Relaxed structures: MoB2

In MoB2, one Mo atom in 8 was replaced by Ti, Ag or Cd. All runs used one cell of 24 atoms, in which the atoms and the lattice relaxed.

MoB2 (R-3m), relaxed in HISS:
{"group": "R-3m", "cell": {"a": 2.994, "c": 20.612}, "sites": [["B", "6c", 0, 0, 0.1821], ["B", "6c", 0, 0, 0.332], ["Mo", "6c", 0, 0, 0.0752]]}

Ti substituting for Mo in MoB2 (R-3m), 1 in 8, relaxed in r2SCAN:
{"group": "R3m", "cell": {"a": 6.018, "c": 20.926}, "sites": [["B", "3a", 0, 0, 0.1817], ["B", "3a", 0, 0, 0.3311], ["B", "3a", 0, 0, 0.6675], ["B", "3a", 0, 0, 0.819], ["B", "9b", 0.0024, 0.5012, 0.6672], ["B", "9b", 0.1667, 0.3333, 0.6661], ["B", "9b", 0.1667, 0.3334, 0.5142], ["B", "9b", 0.167, 0.334, 0.1522], ["Mo", "3a", 0, 0, 0.0761], ["Mo", "9b", 0.0002, 0.5001, 0.9246], ["Mo", "9b", 0.0037, 0.5019, 0.0757], ["Ti", "3a", 0, 0, 0.9248]]}

Ti substituting for Mo in MoB2 (R-3m), 1 in 8, relaxed in PBEsol:
{"group": "R3m", "cell": {"a": 5.992, "c": 20.834}, "sites": [["B", "3a", 0, 0, 0.1819], ["B", "3a", 0, 0, 0.3313], ["B", "3a", 0, 0, 0.6675], ["B", "3a", 0, 0, 0.8187], ["B", "9b", 0.0023, 0.5011, 0.6671], ["B", "9b", 0.1667, 0.3334, 0.666], ["B", "9b", 0.1667, 0.3335, 0.5145], ["B", "9b", 0.167, 0.334, 0.152], ["Mo", "3a", 0, 0, 0.0759], ["Mo", "9b", 0.0001, 0.5001, 0.9247], ["Mo", "9b", 0.0031, 0.5016, 0.0756], ["Ti", "3a", 0, 0, 0.9251]]}

Ti substituting for Mo in MoB2 (R-3m), 1 in 8, relaxed in HSE06:
{"group": "R3m", "cell": {"a": 5.996, "c": 20.775}, "sites": [["B", "3a", 0, 0, 0.1821], ["B", "3a", 0, 0, 0.3305], ["B", "3a", 0, 0, 0.6675], ["B", "3a", 0, 0, 0.8186], ["B", "9b", 0.0001, 0.5001, 0.1811], ["B", "9b", 0.0002, 0.5001, 0.3327], ["B", "9b", 0.0025, 0.5013, 0.6674], ["B", "9b", 0.1671, 0.3342, 0.1519], ["Mo", "3a", 0, 0, 0.076], ["Mo", "9b", 0.0003, 0.5001, 0.9248], ["Mo", "9b", 0.0046, 0.5023, 0.0755], ["Ti", "3a", 0, 0, 0.9248]]}

Ti substituting for Mo in MoB2 (R-3m), 1 in 8, relaxed in HISS:
{"group": "R3m", "cell": {"a": 5.976, "c": 20.68}, "sites": [["B", "3a", 0, 0, 0.1697], ["B", "3a", 0, 0, 0.3179], ["B", "3a", 0, 0, 0.6813], ["B", "3a", 0, 0, 0.8325], ["B", "9b", 0.001, 0.5005, 0.6814], ["B", "9b", 0.1667, 0.3334, 0.6522], ["B", "9b", 0.1668, 0.3335, 0.5006], ["B", "9b", 0.168, 0.3359, 0.1659], ["Mo", "3a", 0, 0, 0.4241], ["Mo", "9b", 0.1668, 0.3335, 0.9083], ["Mo", "9b", 0.169, 0.3381, 0.7579], ["Ti", "3a", 0, 0, 0.5752]]}

Ag substituting for Mo in MoB2 (R-3m), 1 in 8, relaxed in r2SCAN:
{"group": "R3m", "cell": {"a": 6.039, "c": 21.167}, "sites": [["Ag", "3a", 0, 0, 0.9101], ["B", "3a", 0, 0, 0.1828], ["B", "3a", 0, 0, 0.3312], ["B", "3a", 0, 0, 0.6691], ["B", "3a", 0, 0, 0.8097], ["B", "9b", 0.0013, 0.5006, 0.8201], ["B", "9b", 0.002, 0.501, 0.6692], ["B", "9b", 0.0143, 0.5072, 0.179], ["B", "9b", 0.1675, 0.335, 0.6674], ["Mo", "3a", 0, 0, 0.0764], ["Mo", "9b", 0.0056, 0.5028, 0.0773], ["Mo", "9b", 0.1677, 0.3354, 0.2606]]}

Ag substituting for Mo in MoB2 (R-3m), 1 in 8, relaxed in PBEsol:
{"group": "R3m", "cell": {"a": 6.012, "c": 21.057}, "sites": [["Ag", "3a", 0, 0, 0.5891], ["B", "3a", 0, 0, 0.1687], ["B", "3a", 0, 0, 0.3169], ["B", "3a", 0, 0, 0.6901], ["B", "3a", 0, 0, 0.831], ["B", "9b", 0.0019, 0.5009, 0.166], ["B", "9b", 0.1674, 0.3348, 0.0136], ["B", "9b", 0.1675, 0.335, 0.1641], ["B", "9b", 0.1735, 0.3469, 0.654], ["Mo", "3a", 0, 0, 0.4236], ["Mo", "9b", 0.0022, 0.5011, 0.5729], ["Mo", "9b", 0.1692, 0.3384, 0.7563]]}

Ag substituting for Mo in MoB2 (R-3m), 1 in 8, relaxed in HSE06:
{"group": "R3m", "cell": {"a": 6.021, "c": 21.002}, "sites": [["Ag", "3a", 0, 0, 0.9107], ["B", "3a", 0, 0, 0.183], ["B", "3a", 0, 0, 0.3303], ["B", "3a", 0, 0, 0.6694], ["B", "3a", 0, 0, 0.8093], ["B", "9b", 0.0009, 0.5005, 0.8197], ["B", "9b", 0.002, 0.501, 0.6694], ["B", "9b", 0.0144, 0.5072, 0.1792], ["B", "9b", 0.1676, 0.3351, 0.667], ["Mo", "3a", 0, 0, 0.0762], ["Mo", "9b", 0.0074, 0.5037, 0.0773], ["Mo", "9b", 0.1678, 0.3356, 0.2611]]}

Ag substituting for Mo in MoB2 (R-3m), 1 in 8, relaxed in HISS:
{"group": "R3m", "cell": {"a": 6.002, "c": 20.913}, "sites": [["Ag", "3a", 0, 0, 0.5891], ["B", "3a", 0, 0, 0.17], ["B", "3a", 0, 0, 0.3171], ["B", "3a", 0, 0, 0.6907], ["B", "3a", 0, 0, 0.8305], ["B", "9b", 0.0016, 0.5008, 0.1665], ["B", "9b", 0.1671, 0.3341, 0.0137], ["B", "9b", 0.1677, 0.3354, 0.1638], ["B", "9b", 0.1738, 0.3476, 0.6542], ["Mo", "3a", 0, 0, 0.424], ["Mo", "9b", 0.0021, 0.5011, 0.572], ["Mo", "9b", 0.1706, 0.3411, 0.7561]]}

Cd substituting for Mo in MoB2 (R-3m), 1 in 8, relaxed in r2SCAN:
{"group": "R3m", "cell": {"a": 6.051, "c": 21.222}, "sites": [["B", "3a", 0, 0, 0.1684], ["B", "3a", 0, 0, 0.3097], ["B", "3a", 0, 0, 0.683], ["B", "3a", 0, 0, 0.8302], ["B", "9b", 0.0003, 0.5002, 0.8351], ["B", "9b", 0.0015, 0.5007, 0.1695], ["B", "9b", 0.0019, 0.5009, 0.32], ["B", "9b", 0.0179, 0.5089, 0.678], ["Cd", "3a", 0, 0, 0.4132], ["Mo", "3a", 0, 0, 0.5765], ["Mo", "9b", 0.0078, 0.5039, 0.5768], ["Mo", "9b", 0.1673, 0.3346, 0.7602]]}

Cd substituting for Mo in MoB2 (R-3m), 1 in 8, relaxed in PBEsol:
{"group": "R3m", "cell": {"a": 6.024, "c": 21.116}, "sites": [["B", "3a", 0, 0, 0.1684], ["B", "3a", 0, 0, 0.3097], ["B", "3a", 0, 0, 0.6833], ["B", "3a", 0, 0, 0.8304], ["B", "9b", 0.0001, 0.5, 0.835], ["B", "9b", 0.0013, 0.5006, 0.1695], ["B", "9b", 0.0022, 0.5011, 0.3196], ["B", "9b", 0.0176, 0.5088, 0.6784], ["Cd", "3a", 0, 0, 0.4134], ["Mo", "3a", 0, 0, 0.5765], ["Mo", "9b", 0.0072, 0.5036, 0.5766], ["Mo", "9b", 0.1674, 0.3348, 0.7602]]}

Cd substituting for Mo in MoB2 (R-3m), 1 in 8, relaxed in HSE06:
{"group": "R3m", "cell": {"a": 6.036, "c": 21.038}, "sites": [["B", "3a", 0, 0, 0.1836], ["B", "3a", 0, 0, 0.3292], ["B", "3a", 0, 0, 0.6684], ["B", "3a", 0, 0, 0.8094], ["B", "9b", 0.0005, 0.5003, 0.3351], ["B", "9b", 0.0013, 0.5006, 0.6696], ["B", "9b", 0.0017, 0.5009, 0.8195], ["B", "9b", 0.0182, 0.5091, 0.1784], ["Cd", "3a", 0, 0, 0.9136], ["Mo", "3a", 0, 0, 0.0762], ["Mo", "9b", 0.0092, 0.5046, 0.0767], ["Mo", "9b", 0.1675, 0.335, 0.2606]]}

Cd substituting for Mo in MoB2 (R-3m), 1 in 8, relaxed in HISS:
{"group": "R3m", "cell": {"a": 6.018, "c": 20.939}, "sites": [["B", "3a", 0, 0, 0.1906], ["B", "3a", 0, 0, 0.3316], ["B", "3a", 0, 0, 0.6711], ["B", "3a", 0, 0, 0.8165], ["B", "9b", 0.1671, 0.3341, 0.9982], ["B", "9b", 0.1673, 0.3346, 0.6637], ["B", "9b", 0.1674, 0.3349, 0.5139], ["B", "9b", 0.1757, 0.3513, 0.155], ["Cd", "3a", 0, 0, 0.0862], ["Mo", "3a", 0, 0, 0.924], ["Mo", "9b", 0.0016, 0.5008, 0.0725], ["Mo", "9b", 0.1715, 0.343, 0.2567]]}
